Relaxed structures: HfCrNbN3

In HfCrNbN3 at 16 GPa, every Hf atom was replaced by Ti or Zr. Each began in the structure of HfCrNbN3, and the atoms and the lattice relaxed at 16 GPa within its symmetry.

TiCrNbN3 (Imm2), at 16 GPa, spin-polarized, relaxed in PBEsol (VASP):
{"group": "Imm2", "cell": {"a": 2.949, "b": 4.174, "c": 8.774}, "sites": [["Cr", "2b", 0, 0.5, 0.331], ["N", "2a", 0, 0, 0.3417], ["N", "2a", 0, 0, 0.67], ["N", "2a", 0, 0, 0.9887], ["Nb", "2b", 0, 0.5, 0.6699], ["Ti", "2b", 0, 0.5, 0.9986]]}

ZrCrNbN3 (Imm2), at 16 GPa, spin-polarized, relaxed in PBEsol (VASP):
{"group": "Imm2", "cell": {"a": 3.028, "b": 4.321, "c": 9.005}, "sites": [["Cr", "2b", 0, 0.5, 0.3332], ["N", "2a", 0, 0, 0.3295], ["N", "2a", 0, 0, 0.6814], ["N", "2a", 0, 0, 0.9887], ["Nb", "2b", 0, 0.5, 0.6674], ["Zr", "2b", 0, 0.5, 0.9999]]}
